Relaxed structures: SnO2

The amount of Mn in SnO2 was varied, by putting it in place of one Sn atom in cells of 24 and 12 atoms. In each cell the atoms and the lattice relaxed.

Mn substituting for Sn in SnO2 (Pbcn), 12.5% Mn, spin-polarized, relaxed in HSE06:
24
Lattice="-4.6415 0 5.1496 4.6958 0 5.1986 4.6686 5.6805 0.0245" pbc="T T T"
Sn 2.341 1.876 1.306
Sn 4.68 4.767 1.384
O 3.394 3.436 2.201
O -1.011 0.658 2.273
O 1.213 2.136 3.065
O 5.736 5.124 3.104
Mn 0.02 0.873 3.881
Sn 2.307 3.767 3.894
O -1.172 2.136 4.697
O 3.642 5.124 4.706
O 3.448 2.25 4.793
O 8.286 5.076 4.86
O 1.052 0.658 5.488
O -3.561 0.601 5.556
O 5.984 3.436 5.609
O 1.302 3.487 5.632
Sn 4.698 4.767 6.426
Sn 2.368 1.887 6.48
O 3.435 3.487 7.328
O -1.04 0.601 7.355
O 5.788 5.076 8.149
O 1.289 2.25 8.167
Sn 0.047 0.93 9.055
Sn 2.43 3.767 9.065

Mn substituting for Sn in SnO2 (Pbcn), 12.5% Mn, spin-polarized, relaxed in PBEsol:
24
Lattice="-4.6533 0 5.165 4.715 0 5.2208 4.6842 5.6964 0.0279" pbc="T T T"
Sn 2.35 1.874 1.312
Sn 4.701 4.772 1.4
O 3.415 3.427 2.22
O -1.011 0.651 2.298
O 1.207 2.149 3.08
O 5.767 5.156 3.118
Mn 0.023 0.887 3.895
Sn 2.314 3.789 3.913
O -1.161 2.149 4.709
O 3.648 5.156 4.728
O 3.475 2.276 4.821
O 8.304 5.111 4.901
O 1.057 0.651 5.491
O -3.555 0.582 5.562
O 6 3.427 5.625
O 1.299 3.477 5.65
Sn 4.713 4.772 6.445
Sn 2.381 1.874 6.505
O -1.052 0.582 7.392
O 3.462 3.477 7.36
O 1.287 2.276 8.189
O 5.826 5.111 8.165
Sn 0.054 0.941 9.088
Sn 2.447 3.789 9.098

Mn substituting for Sn in SnO2 (Pbcn), 12.5% Mn, spin-polarized, relaxed in r2SCAN:
24
Lattice="-4.6497 0 5.1614 4.7058 0 5.2122 4.6778 5.6916 0.0254" pbc="T T T"
Sn 2.346 1.879 1.309
Sn 4.691 4.774 1.39
O 3.405 3.437 2.21
O -1.016 0.654 2.281
O 1.212 2.146 3.072
O 5.755 5.137 3.109
Mn 0.021 0.881 3.89
Sn 2.312 3.777 3.905
O -1.169 2.146 4.709
O 3.643 5.137 4.722
O 3.459 2.259 4.806
O 8.298 5.091 4.877
O 1.059 0.654 5.499
O -3.562 0.596 5.566
O 5.993 3.437 5.621
O 1.299 3.487 5.644
Sn 4.707 4.774 6.441
Sn 2.374 1.887 6.496
O 3.449 3.487 7.348
O -1.045 0.596 7.376
O 1.289 2.259 8.186
O 5.805 5.091 8.166
Sn 0.049 0.934 9.077
Sn 2.436 3.777 9.087

Mn substituting for Sn in SnO2 (Pbcn), 25% Mn, spin-polarized, relaxed in HSE06:
12
Lattice="-4.6191 0 -0.051 -0.0565 0 -5.1147 0 -5.6261 0" pbc="T T T"
O -3.652 -4.986 -4.862
O -3.39 -2.192 -4.708
Sn -2.352 -3.79 -3.861
Sn -0.042 -0.882 -3.836
O -1.314 -2.192 -3.015
O -1.052 -4.986 -2.861
O -3.599 -0.541 -2.164
O -3.474 -3.493 -2.14
Mn -0.014 -4.761 -1.279
Sn -2.324 -1.9 -1.304
O -1.173 -3.493 -0.468
O -1.048 -0.541 -0.444

Mn substituting for Sn in SnO2 (Pbcn), 25% Mn, spin-polarized, relaxed in PBEsol:
12
Lattice="-4.6315 0 -0.0582 -0.0644 0 -5.1302 0 -5.6438 0" pbc="T T T"
O -3.666 -5.012 -4.901
O -3.415 -2.218 -4.729
Sn -2.364 -3.816 -3.877
Sn -0.048 -0.889 -3.848
O -1.313 -2.218 -3.024
O -1.062 -5.012 -2.853
O -3.602 -0.524 -2.185
O -3.499 -3.497 -2.148
Mn -0.016 -4.765 -1.283
Sn -2.332 -1.892 -1.312
O -1.164 -3.497 -0.475
O -1.062 -0.524 -0.438

Mn substituting for Sn in SnO2 (Pbcn), 25% Mn, spin-polarized, relaxed in r2SCAN:
12
Lattice="-4.6289 0 -0.0527 -0.0583 0 -5.1277 0 -5.6391 0" pbc="T T T"
O -3.657 -5.002 -4.878
O -3.404 -2.204 -4.722
Sn -2.358 -3.801 -3.872
Sn -0.044 -0.885 -3.846
O -1.312 -2.204 -3.022
O -1.06 -5.002 -2.867
O -3.601 -0.54 -2.176
O -3.486 -3.495 -2.146
Mn -0.015 -4.766 -1.282
Sn -2.329 -1.9 -1.308
O -1.172 -3.495 -0.47
O -1.057 -0.54 -0.441
